Relaxed structures: AuAg2In

In AuAg2In, every In atom was replaced by Ga, Pd or Sn. Each began in the structure of AuAg2In, and the atoms and the lattice relaxed within its symmetry.

AuAg2In (P-6m2), relaxed in PBEsol (our DFT code):
{"group": "P-6m2", "cell": {"a": 3.016, "c": 9.231}, "sites": [["Ag", "2h", "1/3", "2/3", 0.2556], ["Au", "1b", 0, 0, 0.5], ["In", "1a", 0, 0, 0]]}

AuAg2In (P-6m2), relaxed in r2SCAN (our DFT code):
{"group": "P-6m2", "cell": {"a": 3.059, "c": 9.308}, "sites": [["Ag", "2h", "1/3", "2/3", 0.2565], ["Au", "1b", 0, 0, 0.5], ["In", "1a", 0, 0, 0]]}

AuAg2In (P-6m2), relaxed in AM05 (SIESTA):
{"group": "P-6m2", "cell": {"a": 3.008, "c": 9.364}, "sites": [["Ag", "2h", "1/3", "2/3", 0.2561], ["Au", "1b", 0, 0, 0.5], ["In", "1a", 0, 0, 0]]}

AuAg2Ga (P-6m2), relaxed in AM05 (SIESTA):
{"group": "P-6m2", "cell": {"a": 2.905, "c": 9.166}, "sites": [["Ag", "2h", "1/3", "2/3", 0.2419], ["Au", "1b", 0, 0, 0.5], ["Ga", "1a", 0, 0, 0]]}

AuAg2Pd (P-6m2), relaxed in AM05 (SIESTA):
{"group": "P-6m2", "cell": {"a": 2.842, "c": 9.319}, "sites": [["Ag", "2h", "1/3", "2/3", 0.2438], ["Au", "1b", 0, 0, 0.5], ["Pd", "1a", 0, 0, 0]]}

AuAg2Sn (P-6m2), relaxed in PBEsol (our DFT code):
{"group": "P-6m2", "cell": {"a": 3.067, "c": 9.236}, "sites": [["Ag", "2h", "1/3", "2/3", 0.2603], ["Au", "1b", 0, 0, 0.5], ["Sn", "1a", 0, 0, 0]]}

AuAg2Sn (P-6m2), relaxed in r2SCAN (our DFT code):
{"group": "P-6m2", "cell": {"a": 3.11, "c": 9.329}, "sites": [["Ag", "2h", "1/3", "2/3", 0.2615], ["Au", "1b", 0, 0, 0.5], ["Sn", "1a", 0, 0, 0]]}

AuAg2Sn (P-6m2), relaxed in AM05 (SIESTA):
{"group": "P-6m2", "cell": {"a": 3.061, "c": 9.363}, "sites": [["Ag", "2h", "1/3", "2/3", 0.2602], ["Au", "1b", 0, 0, 0.5], ["Sn", "1a", 0, 0, 0]]}

AuAg2Pd (P-6m2), held on the lattice of AuAg2In, relaxed in PBEsol (our DFT code):
{"group": "P-6m2", "cell": {"a": 3.016, "c": 9.231}, "sites": [["Ag", "2h", "1/3", "2/3", 0.2439], ["Au", "1b", 0, 0, 0.5], ["Pd", "1a", 0, 0, 0]]}

AuAg2Pd (P-6m2), held on the lattice of AuAg2In, relaxed in AM05 (SIESTA):
{"group": "P-6m2", "cell": {"a": 3.008, "c": 9.363}, "sites": [["Ag", "2h", "1/3", "2/3", 0.2431], ["Au", "1b", 0, 0, 0.5], ["Pd", "1a", 0, 0, 0]]}
